Relaxed structures from a DFT study of Ag on Y's site in Y2O3 (Ia-3)

They can include metastable forms and reference structures, such as a clean host or a free molecule. Learned potentials proposed many of the starting structures, and made any amorphous part.

A periodic cell (AgO96Y63, charge +1, atomic moments summing to 0.9 μB), relaxed in r2SCAN:
160
Lattice="-10.6087 -10.6087 0 -10.6087 0 -10.6087 0 -10.6087 -10.6087" pbc="T T T"
O -12.133 -12.019 -20.161
O -14.871 -14.42 -19.841
O -17.289 -16.949 -19.714
Y -13.606 -15.916 -18.563
Y -12.908 -10.646 -18.553
Y -15.917 -13.268 -18.216
Y -10.566 -7.965 -18.221
O -17.296 -14.871 -17.393
O -14.534 -11.661 -17.405
O -9.226 -9.575 -17.389
O -16.964 -19.727 -17.297
O -14.869 -17.412 -17.287
O -11.651 -12.115 -17.287
O -19.724 -17.302 -16.957
O -14.424 -14.541 -16.956
O -12.096 -9.229 -17.003
Y -13.255 -18.226 -15.911
Y -15.911 -15.917 -15.906
Y -18.569 -13.601 -15.9
Y -13.268 -12.93 -15.902
Y -10.612 -10.614 -15.902
Y -7.953 -8.306 -15.895
O -14.404 -19.853 -14.857
O -17.402 -17.299 -14.863
O -12.106 -14.544 -14.863
O -9.121 -11.986 -14.867
O -14.412 -9.232 -14.875
O -11.645 -17.419 -14.525
O -16.964 -14.427 -14.53
O -14.878 -12.105 -14.532
O -9.568 -9.12 -14.53
O -11.651 -6.799 -14.542
O -14.532 -16.968 -14.417
O -19.852 -14.86 -14.402
O -9.231 -14.869 -14.422
O -11.992 -11.657 -14.419
O -6.674 -9.568 -14.414
Y -15.899 -18.571 -13.595
Y -10.61 -13.266 -13.6
Y -18.224 -15.918 -13.259
Y -12.917 -15.925 -13.258
Y -2.985 -10.65 -13.259
Y -13.611 -10.613 -13.26
Y -8.3 -10.611 -13.254
Y -12.917 -5.315 -13.267
Y -10.588 -18.562 -12.896
Y -15.922 -13.266 -12.917
Y -5.315 -13.263 -12.917
Y -10.61 -7.96 -12.915
O -9.231 -16.962 -12.104
O -14.541 -14.873 -12.105
O -17.331 -11.66 -12.112
O -6.674 -11.641 -12.093
O -11.992 -9.567 -12.103
O -9.228 -6.352 -12.097
O -11.884 -20.294 -11.99
O -11.657 -14.434 -11.986
O -9.563 -12.105 -11.985
O -14.881 -9.121 -11.991
O -4.189 -9.116 -11.982
O -6.341 -6.803 -11.983
O -11.646 -3.817 -11.991
O -20.304 -11.96 -11.924
O -12.093 -17.335 -11.652
O -6.797 -14.533 -11.653
O -3.817 -11.998 -11.655
O -12.101 -6.682 -11.652
O -17.429 -14.526 -11.644
O -14.443 -11.988 -11.647
O -9.115 -9.23 -11.648
Y -7.946 -18.205 -10.588
Y -10.611 -15.908 -10.606
Y -13.265 -13.601 -10.612
Y -18.589 -12.884 -10.63
Y -7.952 -12.914 -10.606
Y -15.926 -10.604 -10.617
Y -10.609 -10.609 -10.609
Y -5.292 -10.613 -10.601
Y -13.265 -8.304 -10.612
Y -2.628 -8.333 -10.588
Y -7.952 -7.616 -10.605
Y -10.607 -5.309 -10.612
Y -5.304 -5.304 -10.609
Y -13.271 -3.012 -10.629
O -9.116 -14.536 -9.566
O -12.102 -11.987 -9.569
O -17.401 -9.22 -9.563
O -6.774 -9.229 -9.571
O -14.42 -6.685 -9.565
O -3.788 -6.691 -9.573
O -9.124 -3.882 -9.565
O -0.914 -9.257 -9.294
O -9.572 -17.4 -9.227
O -14.877 -14.414 -9.235
O -17.028 -12.101 -9.236
O -6.337 -12.096 -9.227
O -11.655 -9.112 -9.233
O -9.561 -6.783 -9.232
O -9.334 -0.923 -9.228
O -11.989 -14.866 -9.121
O -9.226 -11.65 -9.115
O -14.543 -9.576 -9.124
O -3.887 -9.557 -9.105
O -6.677 -6.344 -9.113
O -11.987 -4.255 -9.114
Y -10.608 -13.257 -8.303
Y -15.903 -7.955 -8.3
Y -5.295 -7.951 -8.301
Y -10.629 -2.656 -8.321
Y -8.301 -15.902 -7.951
Y -18.232 -10.567 -7.959
Y -12.917 -10.607 -7.963
Y -7.607 -10.604 -7.958
Y -8.301 -5.292 -7.96
Y -2.993 -5.299 -7.959
Y -10.607 -7.951 -7.617
Y -5.319 -2.646 -7.622
O -14.544 -11.649 -6.804
O -9.226 -9.561 -6.799
O -1.366 -6.357 -6.816
O -11.986 -6.348 -6.795
O -6.685 -4.25 -6.801
O -9.567 -14.418 -6.676
O -11.65 -12.098 -6.688
O -6.339 -9.113 -6.686
O -4.254 -6.79 -6.687
O -9.572 -3.799 -6.693
O -12.097 -9.231 -6.351
O -9.112 -6.673 -6.355
O -3.816 -3.918 -6.354
O -6.814 -1.364 -6.361
O -6.805 -11.985 -6.343
Y -13.264 -12.912 -5.323
Y -10.605 -10.603 -5.316
Y -5.304 -10.609 -5.305
Y -7.95 -8.287 -5.316
Y -2.648 -7.616 -5.318
Y -10.609 -5.304 -5.304
Y -5.307 -5.3 -5.312
Y 0 -5.304 -5.304
Y -7.962 -2.992 -5.307
Y -5.304 0 -5.304
O -6.794 -6.676 -4.262
O -1.493 -3.915 -4.26
O -9.121 -11.988 -4.215
O -9.566 -9.102 -3.931
O -6.348 -3.805 -3.93
O -4.253 -1.49 -3.921
O -11.991 -11.643 -3.828
O -6.683 -9.556 -3.813
O -3.921 -6.346 -3.824
Y -10.651 -13.252 -2.997
Y -5.3 -7.949 -3.001
Y -8.309 -10.571 -2.664
Y -7.612 -5.301 -2.655
O -3.928 -4.268 -1.503
O -6.347 -6.797 -1.377
O -9.084 -9.199 -1.057
Y -5.304 -5.304 0
Ag 0 0 0

A periodic cell (AgO48Y31, charge -2), relaxed in r2SCAN:
80
Lattice="0 0 -10.6087 0 10.6087 0 10.6087 0 0" pbc="T T T"
Y 5.305 0.001 -10.606
Y 0 5.305 -10.604
Y 5.306 5.306 -10.605
Y 7.962 7.616 -10.593
Y 2.632 8.315 -10.575
O 3.807 1.384 -9.551
O 6.784 3.921 -9.576
O 1.49 6.652 -9.571
O 8.955 9.133 -9.407
O 1.056 3.807 -9.222
O 6.344 6.78 -9.219
O 4.317 9.126 -9.217
O 6.65 1.035 -9.117
O 9.406 1.659 -9.125
O 3.937 4.27 -9.102
O 9.224 6.299 -9.118
O 1.474 9.417 -8.96
Y 5.307 2.645 -8.305
Y 10.587 7.984 -8.309
Y 8.314 0.033 -7.976
Y 2.302 5.308 -7.961
Y 7.612 5.279 -7.966
Y 2.987 10.594 -7.961
Y 10.595 2.648 -7.618
Y 5.326 7.968 -7.607
O 1.385 1.055 -6.801
O 9.228 4.27 -6.774
O 3.935 6.346 -6.801
O 6.69 9.578 -6.783
O 4.271 1.503 -6.671
O 6.349 3.805 -6.672
O 1.031 6.785 -6.686
O 9.572 9.119 -6.649
O 9.128 1.388 -6.289
O 1.505 3.937 -6.336
O 6.809 6.677 -6.346
O 3.832 9.227 -6.337
Y 0.003 0 -5.302
Y 5.308 0.002 -5.302
Y 2.646 2.301 -5.301
Y 7.97 2.998 -5.28
Y 0.004 5.304 -5.3
Y 5.307 5.307 -5.3
Y 2.642 7.612 -5.327
Y 7.964 8.312 -5.3
O 6.781 1.386 -4.265
O 3.806 3.934 -4.258
O 9.109 6.675 -4.269
O 1.486 9.222 -4.313
O 1.038 1.491 -3.955
O 9.58 3.825 -3.917
O 4.261 6.808 -3.93
O 6.338 9.107 -3.932
O 3.923 1.032 -3.822
O 6.678 4.263 -3.801
O 1.387 6.341 -3.827
O 9.227 9.557 -3.803
Y 5.285 2.642 -2.994
Y 0.017 7.962 -2.99
Y 7.619 0.015 -2.645
Y 3.001 5.327 -2.637
Y 8.311 5.305 -2.641
Y 2.299 10.583 -2.626
Y 0.03 2.628 -2.292
Y 5.307 7.965 -2.296
O 9.136 1.195 -1.645
O 1.389 4.315 -1.481
O 6.675 6.339 -1.5
O 1.206 8.951 -1.478
O 3.961 9.574 -1.487
O 6.297 1.484 -1.385
O 4.27 3.83 -1.38
O 9.559 6.805 -1.381
O 1.655 1.475 -1.195
O 9.122 3.959 -1.033
O 3.825 6.69 -1.027
O 6.806 9.226 -1.05
Y 7.982 2.299 -0.023
Y 2.647 2.989 -0.012
Ag 10.57 10.561 -0.045

A periodic cell (AgO48Y31, net moment 2 μB), relaxed in HSE06:
80
Lattice="0 0 -10.6087 0 10.6087 0 10.6087 0 0" pbc="T T T"
Y 5.295 0.001 -10.607
Ag 10.6 0.002 -10.607
Y 7.961 2.282 -10.607
Y 2.639 3 -10.587
O 3.818 1.389 -9.563
O 6.794 3.923 -9.567
O 1.48 6.697 -9.566
O 9.118 9.238 -9.582
O 9.572 1.484 -9.235
O 1.036 3.829 -9.22
O 6.341 6.803 -9.234
O 4.237 9.127 -9.226
O 6.686 1.043 -9.118
O 3.917 4.265 -9.112
O 9.217 6.362 -9.127
O 1.364 9.583 -9.126
Y 5.306 2.656 -8.305
Y 10.6 7.973 -8.328
Y 2.99 0.023 -7.959
Y 8.319 -0.001 -7.972
Y 2.294 5.317 -7.953
Y 7.603 5.31 -7.961
Y 0.012 2.65 -7.609
Y 5.291 7.964 -7.611
O 1.378 1.047 -6.781
O 9.226 4.259 -6.802
O 3.913 6.356 -6.792
O 6.678 9.57 -6.803
O 4.254 1.497 -6.682
O 6.344 3.818 -6.685
O 1.031 6.806 -6.688
O 9.557 9.121 -6.694
O 9.115 1.383 -6.361
O 6.782 6.687 -6.353
O 3.796 9.236 -6.35
O 1.486 3.928 -6.345
Y 5.294 0.001 -5.303
Y 10.598 0.003 -5.303
Y 2.646 2.306 -5.295
Y 7.953 2.999 -5.307
Y 5.294 5.305 -5.304
Y 10.598 5.307 -5.305
Y 2.637 7.613 -5.298
Y 7.944 8.306 -5.314
O 6.792 1.375 -4.258
O 3.806 3.925 -4.253
O 9.103 6.684 -4.261
O 1.472 9.23 -4.247
O 1.033 1.491 -3.913
O 9.56 3.807 -3.92
O 4.246 6.794 -3.923
O 6.336 9.114 -3.925
O 3.91 1.043 -3.804
O 6.675 4.257 -3.817
O 1.363 6.351 -3.806
O 9.211 9.564 -3.826
Y 5.3 2.649 -2.997
Y 10.579 7.962 -2.998
Y 8.296 5.293 -2.654
Y 2.271 0.002 -2.636
Y 2.987 5.304 -2.646
Y 7.6 10.59 -2.649
Y 10.597 2.638 -2.28
Y 5.282 7.956 -2.302
O 9.226 1.028 -1.481
O 1.373 4.249 -1.482
O 6.673 6.348 -1.496
O 3.904 9.57 -1.488
O 6.351 1.484 -1.381
O 4.248 3.808 -1.374
O 9.553 6.784 -1.388
O 1.016 9.129 -1.372
O 1.472 1.375 -1.026
O 9.11 3.915 -1.04
O 3.796 6.69 -1.039
O 6.772 9.223 -1.046
Y 5.295 5.305 0
Y 10.6 5.306 0
Y 7.95 7.612 -0.02
Y 2.627 8.33 -0.002

A periodic cell (AgO48Y31, charge -1, net moment 1 μB), relaxed in HSE06:
80
Lattice="0 0 -10.6087 0 10.6087 0 10.6087 0 0" pbc="T T T"
Y 7.96 2.307 -10.586
Y 2.638 2.983 -10.6
O 3.809 1.386 -9.561
O 6.776 3.933 -9.563
O 1.488 6.683 -9.571
O 9.089 9.245 -9.55
O 1.049 3.824 -9.221
O 6.354 6.803 -9.237
O 4.264 9.129 -9.225
O 6.641 1.034 -9.112
O 9.379 1.695 -9.082
O 3.918 4.263 -9.119
O 9.225 6.356 -9.128
O 1.387 9.56 -9.142
Y 5.297 2.652 -8.303
Y 10.604 7.995 -8.34
Y 2.981 0.01 -7.975
Y 8.32 0.051 -7.975
Y 2.299 5.313 -7.961
Y 7.612 5.302 -7.964
Y 10.594 2.664 -7.6
Y 5.31 7.972 -7.619
O 1.379 1.052 -6.794
O 9.221 4.278 -6.777
O 3.93 6.352 -6.806
O 6.688 9.576 -6.798
O 4.253 1.496 -6.681
O 6.348 3.814 -6.682
O 1.034 6.807 -6.701
O 9.565 9.129 -6.698
O 6.794 6.686 -6.358
O 3.814 9.232 -6.36
O 9.123 1.385 -6.289
O 1.507 3.942 -6.334
Y -0.001 0 -5.307
Y 5.304 0 -5.307
Y 2.643 2.298 -5.293
Y 7.961 2.999 -5.291
Y -0.001 5.304 -5.306
Y 5.304 5.304 -5.307
Y 2.645 7.609 -5.323
Y 7.964 8.311 -5.32
O 6.792 1.377 -4.253
O 3.814 3.922 -4.257
O 9.1 6.666 -4.279
O 1.484 9.222 -4.323
O 1.041 1.479 -3.916
O 9.572 3.802 -3.913
O 4.258 6.795 -3.931
O 6.353 9.113 -3.932
O 3.919 1.032 -3.816
O 6.676 4.256 -3.808
O 1.386 6.331 -3.835
O 9.227 9.557 -3.82
Y 5.296 2.636 -2.994
Y 0.011 7.946 -3.013
Y 2.994 5.304 -2.65
Y 8.308 5.295 -2.653
Y 2.287 10.559 -2.639
Y 7.625 10.598 -2.638
Y 0.002 2.613 -2.273
Y 5.31 7.956 -2.31
O 9.219 1.046 -1.471
O 1.38 4.252 -1.485
O 6.688 6.345 -1.494
O 1.224 8.918 -1.528
O 3.964 9.573 -1.502
O 6.342 1.478 -1.389
O 4.253 3.805 -1.376
O 9.557 6.783 -1.392
O 1.518 1.364 -1.066
O 3.83 6.674 -1.052
O 6.796 9.222 -1.053
O 9.118 3.924 -1.044
Y 5.303 -0.001 -0.002
Y 5.303 5.304 -0.002
Y 10.607 5.303 -0.002
Y 7.969 7.625 -0.014
Y 2.646 8.3 -0.027
Ag -0.001 10.604 -0.006

A periodic cell (AgO48Y31, charge -2), relaxed in HSE06:
80
Lattice="0 0 -10.6087 0 10.6087 0 10.6087 0 0" pbc="T T T"
Ag 0.037 0.045 -10.565
Y 7.963 7.618 -10.592
Y 2.626 8.31 -10.59
O 3.805 1.385 -9.558
O 6.778 3.919 -9.577
O 1.485 6.649 -9.574
O 8.955 9.122 -9.404
O 1.052 3.806 -9.226
O 6.34 6.774 -9.226
O 4.315 9.126 -9.224
O 6.648 1.036 -9.123
O 9.394 1.657 -9.121
O 3.93 4.267 -9.114
O 9.221 6.291 -9.129
O 1.484 9.405 -8.963
Y 5.301 2.643 -8.316
Y 10.583 7.982 -8.317
Y 8.31 0.022 -7.984
Y 2.295 5.303 -7.968
Y 7.606 5.282 -7.97
Y 2.992 10.59 -7.965
Y 10.587 2.646 -7.616
Y 5.324 7.966 -7.613
O 1.382 1.054 -6.804
O 9.219 4.266 -6.777
O 3.929 6.347 -6.805
O 6.686 9.573 -6.781
O 4.268 1.497 -6.679
O 6.347 3.804 -6.681
O 1.033 6.779 -6.692
O 9.571 9.121 -6.652
O 6.8 6.677 -6.351
O 9.123 1.387 -6.294
O 1.495 3.932 -6.344
O 3.832 9.221 -6.346
Y 10.606 0 -5.306
Y 2.644 2.294 -5.311
Y 7.966 2.999 -5.282
Y 5.302 5.302 -5.308
Y 10.605 5.305 -5.309
Y 2.64 7.608 -5.329
Y 7.964 8.311 -5.306
Y 5.301 10.607 -5.306
O 6.772 1.384 -4.27
O 3.803 3.93 -4.262
O 9.108 6.675 -4.27
O 1.48 9.22 -4.323
O 1.037 1.488 -3.961
O 9.574 3.83 -3.924
O 4.26 6.8 -3.935
O 6.34 9.11 -3.935
O 3.919 1.035 -3.831
O 6.675 4.261 -3.81
O 1.384 6.34 -3.839
O 9.223 9.552 -3.81
Y 5.283 2.641 -3.004
Y 0.019 7.962 -2.993
Y 7.619 0.019 -2.647
Y 2.998 5.329 -2.643
Y 8.309 5.303 -2.647
Y 2.293 10.58 -2.631
Y 0.017 2.623 -2.3
Y 5.303 7.965 -2.3
O 9.122 1.203 -1.651
O 1.385 4.312 -1.49
O 6.675 6.341 -1.501
O 1.214 8.948 -1.496
O 3.959 9.574 -1.489
O 6.289 1.482 -1.392
O 4.264 3.833 -1.392
O 9.551 6.798 -1.388
O 1.651 1.486 -1.211
O 6.799 9.223 -1.059
O 9.12 3.958 -1.038
O 3.83 6.687 -1.036
Y 5.304 -0.001 -0.002
Y 7.977 2.294 -0.031
Y 2.645 2.995 -0.021
Y 0 5.303 -0.004
Y 5.303 5.303 -0.003

A periodic cell (AgO48Y31, charge -4), relaxed in HSE06:
80
Lattice="0 0 -10.6087 0 10.6087 0 10.6087 0 0" pbc="T T T"
Y 2.574 2.922 -10.56
Y 7.947 7.625 -10.589
Y 2.598 8.306 -10.558
Ag 0.602 0.59 -10.013
O 3.917 1.421 -9.61
O 6.728 3.929 -9.606
O 1.452 6.612 -9.637
O 8.934 9.11 -9.382
O 4.354 9.143 -9.26
O 6.616 0.981 -9.154
O 1 3.911 -9.197
O 6.325 6.772 -9.226
O 3.906 4.265 -9.105
O 9.177 6.275 -9.14
O 9.082 1.931 -8.96
O 1.679 9.048 -8.639
Y 5.309 2.625 -8.344
Y 10.539 7.945 -8.284
Y 8.303 0.046 -8.012
Y 2.921 0.054 -8.038
Y 7.6 5.25 -7.979
Y 2.264 5.31 -7.99
Y 0.051 2.572 -7.688
Y 5.306 7.991 -7.626
O 9.208 4.282 -6.753
O 3.921 6.346 -6.818
O 6.696 9.573 -6.798
O 1.415 1.002 -6.697
O 4.262 1.507 -6.704
O 6.345 3.795 -6.686
O 0.999 6.722 -6.683
O 9.543 9.086 -6.64
O 6.785 6.667 -6.356
O 9.137 1.352 -6.264
O 1.505 3.905 -6.349
O 3.863 9.208 -6.321
Y 2.628 7.603 -5.367
Y 5.301 -0.001 -5.346
Y 2.622 2.266 -5.3
Y 7.986 2.985 -5.302
Y 5.286 5.29 -5.321
Y 10.606 5.263 -5.309
Y 7.954 8.296 -5.31
Y 10.601 10.579 -5.311
O 6.77 1.385 -4.284
O 3.79 3.925 -4.264
O 9.1 6.656 -4.277
O 1.469 9.18 -4.335
O 0.973 1.457 -3.999
O 6.334 9.103 -3.953
O 3.926 1.004 -3.884
O 9.569 3.812 -3.915
O 4.252 6.79 -3.945
O 6.663 4.255 -3.823
O 1.383 6.326 -3.842
O 9.214 9.52 -3.8
Y 5.245 2.632 -3.009
Y 0.021 7.947 -2.987
Y 7.625 0.023 -2.663
Y 8.293 5.3 -2.656
Y 2.322 10.54 -2.662
Y 2.983 5.312 -2.621
Y 0.046 2.602 -2.31
Y 5.297 7.958 -2.314
O 9.112 1.23 -1.679
O 1.944 1.669 -1.547
O 1.349 4.353 -1.474
O 6.655 6.336 -1.509
O 1.229 8.929 -1.499
O 3.97 9.549 -1.523
O 6.276 1.473 -1.433
O 4.284 3.862 -1.402
O 9.517 6.812 -1.397
O 9.084 3.971 -1.067
O 6.811 9.216 -1.091
O 3.812 6.7 -1.035
Y 7.946 2.324 -0.072
Y 5.264 5.304 -0.003
Y 10.577 5.3 -0.011
Y 5.3 10.604 -0.031

A periodic cell (AgO48Y31, charge -3, net moment 1 μB), relaxed in HSE06:
80
Lattice="0 0 -10.6087 0 10.6087 0 10.6087 0 0" pbc="T T T"
Y 2.598 2.957 -10.574
Y 7.953 7.62 -10.595
Y 2.613 8.301 -10.591
Ag 0.51 0.511 -10.1
O 3.887 1.4 -9.6
O 6.757 3.918 -9.593
O 1.471 6.637 -9.603
O 8.931 9.107 -9.385
O 1.011 3.887 -9.212
O 6.328 6.769 -9.228
O 4.322 9.134 -9.24
O 6.636 1.009 -9.14
O 9.27 1.747 -9.076
O 3.916 4.264 -9.111
O 9.197 6.283 -9.14
O 1.535 9.27 -8.864
Y 5.308 2.633 -8.334
Y 10.548 7.964 -8.308
Y 2.956 0.038 -8.013
Y 8.3 0.021 -7.998
Y 2.277 5.308 -7.979
Y 7.605 5.265 -7.978
Y 0.037 2.599 -7.655
Y 5.31 7.976 -7.621
O 9.222 4.262 -6.78
O 3.924 6.348 -6.812
O 6.683 9.569 -6.79
O 1.4 1.011 -6.724
O 4.263 1.5 -6.696
O 6.348 3.8 -6.687
O 1.018 6.757 -6.694
O 9.554 9.099 -6.644
O 6.792 6.669 -6.358
O 9.134 1.372 -6.289
O 1.5 3.916 -6.348
O 3.831 9.222 -6.35
Y 2.632 2.277 -5.303
Y 7.975 2.99 -5.301
Y 5.294 5.295 -5.317
Y 10.602 5.286 -5.316
Y 2.633 7.605 -5.347
Y 7.955 8.3 -5.308
Y 5.295 10.602 -5.326
Y 10.597 10.593 -5.305
O 6.768 1.383 -4.284
O 3.799 3.924 -4.263
O 9.101 6.662 -4.281
O 1.471 9.197 -4.329
O 1.008 1.472 -3.975
O 3.918 1.019 -3.854
O 9.568 3.821 -3.929
O 4.253 6.792 -3.943
O 6.33 9.102 -3.95
O 6.668 4.254 -3.82
O 1.383 6.328 -3.843
O 9.213 9.532 -3.806
Y 5.264 2.633 -3.007
Y 0.016 7.954 -2.992
Y 7.619 0.016 -2.658
Y 8.3 5.304 -2.656
Y 2.99 5.311 -2.636
Y 2.303 10.548 -2.648
Y 0.02 2.614 -2.311
Y 5.303 7.956 -2.312
O 9.107 1.226 -1.681
O 1.371 4.323 -1.478
O 6.662 6.331 -1.51
O 1.226 8.931 -1.504
O 3.967 9.555 -1.513
O 6.282 1.472 -1.415
O 4.261 3.831 -1.39
O 9.532 6.806 -1.398
O 1.748 1.536 -1.342
O 9.098 3.968 -1.057
O 6.806 9.214 -1.079
O 3.821 6.683 -1.043
Y 7.963 2.303 -0.064
Y 5.286 5.296 -0.009
Y 10.592 5.307 -0.015
Y 5.307 10.597 -0.019

A periodic cell (AgO48Y31), relaxed in HSE06:
80
Lattice="0 0 -10.6087 0 10.6087 0 10.6087 0 0" pbc="T T T"
Ag 0.007 0.007 -10.601
Y 5.31 0.006 -10.603
Y 8.008 2.26 -10.59
Y 0.006 5.31 -10.603
Y 5.31 5.31 -10.603
Y 7.935 7.589 -10.588
O 3.847 1.399 -9.556
O 6.831 3.905 -9.57
O 1.473 6.744 -9.557
O 8.895 9.059 -9.362
O 9.691 1.33 -9.291
O 1.052 3.829 -9.226
O 6.324 6.777 -9.213
O 4.199 9.133 -9.225
O 1.248 9.684 -9.213
O 6.717 1.048 -9.115
O 3.951 4.288 -9.092
O 9.229 6.285 -9.116
Y 5.328 2.664 -8.304
Y 10.53 7.961 -8.319
Y 2.991 0.049 -7.964
Y 2.303 5.337 -7.958
Y 7.611 5.295 -7.949
Y 8.296 10.55 -7.941
Y 0.042 2.64 -7.617
Y 5.292 7.959 -7.605
O 1.397 1.05 -6.789
O 9.244 4.247 -6.796
O 3.919 6.365 -6.78
O 6.67 9.554 -6.767
O 4.265 1.49 -6.698
O 6.359 3.81 -6.672
O 1.034 6.807 -6.684
O 9.579 9.107 -6.629
O 9.142 1.39 -6.383
O 1.496 3.929 -6.362
O 3.791 9.252 -6.356
O 6.793 6.688 -6.343
Y 0.006 0.006 -5.299
Y 5.31 0.006 -5.299
Y 2.668 2.322 -5.307
Y 7.984 2.993 -5.302
Y 0.005 5.311 -5.299
Y 5.31 5.31 -5.299
Y 2.637 7.628 -5.295
Y 7.953 8.299 -5.29
O 3.827 3.934 -4.253
O 6.829 1.369 -4.241
O 9.124 6.692 -4.235
O 1.479 9.231 -4.215
O 1.042 1.514 -3.968
O 9.586 3.814 -3.913
O 4.261 6.811 -3.925
O 6.356 9.131 -3.899
O 3.951 1.067 -3.83
O 6.702 4.257 -3.818
O 1.376 6.373 -3.802
O 9.224 9.571 -3.808
Y 5.329 2.662 -2.992
Y 10.579 7.981 -2.979
Y 2.324 0.071 -2.656
Y 3.01 5.327 -2.648
Y 8.317 5.284 -2.639
Y 7.63 10.573 -2.633
Y 0.09 2.66 -2.278
Y 5.292 7.958 -2.293
O 1.392 4.335 -1.482
O 6.669 6.333 -1.505
O 3.904 9.574 -1.482
O 9.372 0.938 -1.383
O 6.421 1.488 -1.372
O 4.296 3.843 -1.385
O 9.568 6.792 -1.37
O 0.93 9.291 -1.307
O 1.723 1.56 -1.233
O 9.147 3.877 -1.04
O 3.789 6.717 -1.027
O 6.774 9.222 -1.041
Y 2.685 3.032 -0.009
Y 2.611 8.361 -0.007

A periodic cell (AgO48Y31, charge +1, net moment 1 μB), relaxed in DD-RSH-CAM:
80
Lattice="0 0 -10.6087 0 10.6087 0 10.6087 0 0" pbc="T T T"
Y 5.314 0.007 -10.605
Ag 10.606 0.012 -10.601
Y 7.998 2.26 -10.586
Y 0 5.308 -10.604
Y 5.329 5.326 -10.604
Y 7.938 7.594 -10.585
Y 2.743 3.115 -10.525
O 3.835 1.418 -9.562
O 6.824 3.901 -9.562
O 1.46 6.753 -9.564
O 8.905 9.056 -9.359
O 9.699 1.314 -9.297
O 1.066 3.849 -9.213
O 6.334 6.779 -9.212
O 4.182 9.149 -9.225
O 1.231 9.707 -9.244
O 6.717 1.051 -9.122
O 3.951 4.296 -9.092
O 9.233 6.28 -9.134
Y 5.345 2.66 -8.295
Y 10.526 7.962 -8.326
Y 2.997 0.054 -7.949
Y 7.611 5.297 -7.949
Y 2.289 5.356 -7.941
Y 8.297 10.546 -7.944
Y 0.044 2.645 -7.601
Y 5.29 7.96 -7.603
O 1.4 1.056 -6.766
O 9.241 4.248 -6.788
O 3.912 6.369 -6.772
O 6.676 9.552 -6.766
O 4.261 1.485 -6.702
O 6.361 3.819 -6.68
O 1.035 6.799 -6.685
O 9.581 9.121 -6.634
O 9.154 1.395 -6.383
O 1.487 3.931 -6.353
O 6.786 6.694 -6.348
O 3.796 9.247 -6.349
Y 5.324 0.007 -5.31
Y 10.597 0.009 -5.308
Y 2.675 2.329 -5.305
Y 7.968 2.996 -5.319
Y 0.001 5.318 -5.303
Y 5.312 5.311 -5.299
Y 2.647 7.606 -5.296
Y 7.947 8.305 -5.293
O 6.826 1.373 -4.238
O 3.841 3.924 -4.24
O 9.127 6.702 -4.231
O 1.476 9.211 -4.225
O 1.076 1.495 -3.912
O 9.567 3.817 -3.915
O 4.253 6.791 -3.915
O 6.356 9.137 -3.897
O 3.952 1.062 -3.833
O 6.708 4.258 -3.826
O 1.372 6.364 -3.792
O 9.222 9.573 -3.812
Y 5.346 2.664 -2.997
Y 10.561 7.971 -2.989
Y 2.355 10.584 -2.761
Y 3.009 5.311 -2.651
Y 8.303 5.306 -2.644
Y 7.616 10.562 -2.638
Y 10.597 2.687 -2.329
Y 5.292 7.951 -2.293
O 1.406 4.201 -1.486
O 6.675 6.342 -1.496
O 3.893 9.565 -1.49
O 9.401 0.95 -1.365
O 6.434 1.479 -1.374
O 4.293 3.838 -1.367
O 9.582 6.791 -1.373
O 0.943 9.375 -1.316
O 1.712 1.517 -1.196
O 9.137 3.883 -1.058
O 3.788 6.711 -1.033
O 6.762 9.219 -1.042
Y 2.615 8.367 -0.005

A periodic cell (AgO48Y31, net moment 2 μB), relaxed in DD-RSH-CAM:
80
Lattice="0 0 -10.6087 0 10.6087 0 10.6087 0 0" pbc="T T T"
Y 5.295 0.002 -10.607
Ag 10.6 0.002 -10.607
Y 2.639 3.004 -10.585
O 3.826 1.393 -9.56
O 6.787 3.919 -9.565
O 1.471 6.702 -9.563
O 9.124 9.236 -9.581
O 9.571 1.477 -9.234
O 1.039 3.837 -9.216
O 6.344 6.795 -9.231
O 4.234 9.136 -9.223
O 6.69 1.047 -9.128
O 3.913 4.263 -9.119
O 9.213 6.366 -9.135
O 1.366 9.582 -9.132
Y 5.306 2.657 -8.308
Y 10.598 7.975 -8.332
Y 2.993 0.025 -7.959
Y 8.322 0.001 -7.974
Y 2.291 5.318 -7.953
Y 7.601 5.31 -7.961
Y 0.013 2.65 -7.605
Y 5.291 7.964 -7.609
O 1.382 1.05 -6.772
O 9.222 4.256 -6.794
O 3.91 6.36 -6.784
O 6.683 9.568 -6.796
O 4.252 1.49 -6.685
O 6.348 3.826 -6.689
O 1.033 6.799 -6.692
O 9.553 9.13 -6.699
O 9.124 1.386 -6.365
O 6.774 6.69 -6.357
O 3.804 9.233 -6.353
O 1.479 3.925 -6.348
Y 5.294 0.001 -5.303
Y 10.598 0.003 -5.303
Y 2.646 2.303 -5.294
Y 7.953 3.002 -5.307
Y 5.294 5.305 -5.304
Y 10.598 5.307 -5.305
Y 2.637 7.611 -5.298
Y 7.944 8.309 -5.315
O 6.784 1.378 -4.255
O 9.11 6.687 -4.258
O 3.814 3.921 -4.25
O 1.463 9.226 -4.244
O 1.037 1.482 -3.909
O 9.557 3.814 -3.916
O 4.243 6.786 -3.919
O 6.338 9.121 -3.922
O 3.906 1.045 -3.811
O 6.679 4.253 -3.825
O 1.366 6.354 -3.815
O 9.207 9.561 -3.834
Y 5.299 2.649 -2.999
Y 10.578 7.961 -3.002
Y 8.298 5.292 -2.654
Y 2.267 0.001 -2.634
Y 2.989 5.304 -2.645
Y 7.596 10.588 -2.649
Y 10.598 2.636 -2.276
Y 5.281 7.956 -2.3
O 9.224 1.03 -1.475
O 1.376 4.245 -1.474
O 6.676 6.35 -1.489
O 3.899 9.566 -1.478
O 6.354 1.475 -1.385
O 4.244 3.816 -1.377
O 9.55 6.775 -1.392
O 1.017 9.136 -1.373
O 1.466 1.377 -1.028
O 9.12 3.91 -1.043
O 3.803 6.694 -1.041
O 6.763 9.219 -1.049
Y 7.963 2.278 0
Y 5.295 5.305 0
Y 10.6 5.307 0
Y 7.949 7.609 -0.022
Y 2.625 8.334 0
